Relaxed structures: HfSiO4

Films of HfSiO4 with (10-10) faces were cut to different thicknesses. Each has the bulk's composition, and bare surfaces. Indices refer to the conventional cell of the ordered crystal (P63mc). The in-plane lattice was held at the bulk's, and all atoms relaxed.

HfSiO4 (P63mc), relaxed in revTPSS (VASP):
{"group": "P6_3mc", "cell": {"a": 5.825, "c": 9.488}, "sites": [["Hf", "2b", "1/3", "2/3", 0.062], ["O", "2b", "1/3", "2/3", 0.2657], ["O", "6c", 0.0285, 0.5143, 0.4949], ["Si", "2b", "1/3", "2/3", 0.4376]]}

The (10-10) surface of HfSiO4 (P63mc), 5.1 Å film, relaxed in r2SCAN (our DFT code):
12
Lattice="5.802 0 0 0 9.4462 0 0 0 17.7673" pbc="T T F"
O 0 1.801 7.655
O 2.901 6.52 7.655
Si 0 0.682 8.881
Hf 0 3.342 8.886
O 1.595 4.455 8.888
O 4.207 4.455 8.888
Si 2.901 5.406 8.886
Hf 2.901 8.065 8.881
O 1.306 9.178 8.88
O 4.496 9.178 8.88
O 0 1.797 10.112
O 2.901 6.524 10.112

The (10-10) surface of HfSiO4 (P63mc), 5.1 Å film, relaxed in PBEsol (GPAW):
12
Lattice="5.8357 0 0 0 9.5055 0 0 0 17.7673" pbc="T T F"
O 0 1.817 7.641
O 2.918 6.57 7.64
Si 0 0.689 8.884
Hf 0 3.358 8.884
O 1.599 4.476 8.883
O 4.236 4.476 8.883
Si 2.918 5.442 8.883
Hf 2.918 8.111 8.883
O 1.319 9.229 8.884
O 4.517 9.229 8.884
O 0 1.817 10.127
O 2.918 6.57 10.126

The (10-10) surface of HfSiO4 (P63mc), 5.1 Å film, relaxed in PBE (Quantum ESPRESSO):
12
Lattice="5.8281 0 0 0 9.4951 0 0 0 17.7673" pbc="T T F"
O 0 1.814 7.646
O 2.914 6.561 7.646
Si 0 0.685 8.884
Hf 0 3.357 8.884
O 1.598 4.474 8.884
O 4.23 4.474 8.884
Si 2.914 5.433 8.884
Hf 2.914 8.104 8.884
O 1.316 9.221 8.884
O 4.513 9.221 8.884
O 0 1.814 10.121
O 2.914 6.561 10.121

The (10-10) surface of HfSiO4 (P63mc), 5.1 Å film, relaxed in revTPSS (VASP):
12
Lattice="5.8253 0 0 0 9.488 0 0 0 17.7673" pbc="T T F"
O 0 1.811 7.644
O 2.913 6.558 7.643
Si 0 0.687 8.885
Hf 0 3.352 8.882
O 1.596 4.471 8.881
O 4.23 4.471 8.881
Si 2.913 5.431 8.882
Hf 2.913 8.096 8.885
O 1.317 9.215 8.886
O 4.508 9.215 8.886
O 0 1.814 10.124
O 2.913 6.555 10.124
